Tetragonal RuNi6Cu from first principles

The starting structure is a calculated one from the Alexandria database (agm003774418).

Method
Structure relaxed by r2SCAN in our DFT code. Also run on that structure: PBEsol+SOC (VASP). Relaxed separately: the hybrid HSE06 (our DFT code) and PBEsol (our DFT code).

Computing times, on virtual CPUs of a shared AMD EPYC server
Method | k-points | One run
r2SCAN (our DFT code) | 11×11×6 | 2 min on 1 CPU
PBEsol (our DFT code) | 11×11×6 | 74 s on 1 CPU
PBEsol+SOC (VASP) | 11×11×6 | not given
OFR2 (VASP) | 11×11×6 | not given
r2SCAN+rVV10 (our DFT code) | 11×11×6 | 60 s on 1 CPU
HSE06 (our DFT code) | 9×9×5 | 49 s on 12 CPUs
HSE12 (our DFT code) | 9×9×5 | 86 s on 12 CPUs
PBEsol+DMFT (w2dynamics) | 12×12×6 | not given
One run is the wall time to compute the 8-atom cell from scratch, at fixed geometry with those k-points, plus any analysis of its bands, orbitals and charges, which differs between methods. DMFT's k-points and times are for primitive cells, which can have fewer atoms, and one run covers its bands and all the iterations of its loop.

r2SCAN tends to overstate a metal's moments. HSE06 tends to make a metal's bands too wide and its moments too large, so a GGA is often nearer to measurement. The density of states is a broadened average over interpolated bands, and can be 20% or more from the value at the Fermi level itself. The spins were started parallel, and another order may lie lower.

Structure
data_RuNi6Cu
_symmetry_space_group_name_H-M 'P4/mmm'
_symmetry_Int_Tables_number 123
_cell_length_a 3.561
_cell_length_b 3.561
_cell_length_c 7.033
_cell_angle_alpha 90
_cell_angle_beta 90
_cell_angle_gamma 90
loop_
_atom_site_label
_atom_site_fract_x
_atom_site_fract_y
_atom_site_fract_z
Ni1 0 0 0
Ni2 0 0 0.5
Ni3 0 0.5 0.254
Cu1 0.5 0.5 0.5
Ru1 0.5 0.5 0

Properties
Formation energy (eV/atom): r2SCAN gives 0.061, HSE06 gives 0.006, PBEsol gives 0.059
Spin moment per atom (μB): r2SCAN gives 0.74, HSE06 gives 0.84, PBEsol gives 0.08, PBEsol+SOC gives 0.17
Volume per atom (Å³): r2SCAN gives 11.15, HSE06 gives 11.46, PBEsol gives 10.84
Bulk modulus (GPa): r2SCAN gives 211, PBEsol gives 236
Density of states at E_F (states/eV per atom): r2SCAN gives 0.85, HSE06 gives 0.36, PBEsol gives 1.55, PBEsol+SOC gives 1.58
Shear modulus (GPa): r2SCAN gives 92, PBEsol gives 103
Debye temperature from elasticity (K): r2SCAN gives 460, PBEsol gives 486
Highest phonon at Γ (cm⁻¹): PBEsol gives 295

It has no band gap in r2SCAN, and the states at the Fermi level are mainly Ni d. It has none in HSE06 or HSE12 either. Dynamical mean-field theory (PBEsol+DMFT in w2dynamics; U = 8.5 eV and J = 0.93 eV on Ni d; U = 4.7 eV and J = 0.62 eV on Ru d) describes the paramagnet at 600 K. Such results depend on U and J. The paramagnet is a Fermi liquid. It has a mass enhancement of 1.8 and no large unscreened d moment.

Stability
At 0 K, PBEsol finds no imaginary vibration at the zone centre. In r2SCAN it is unstable against its elements.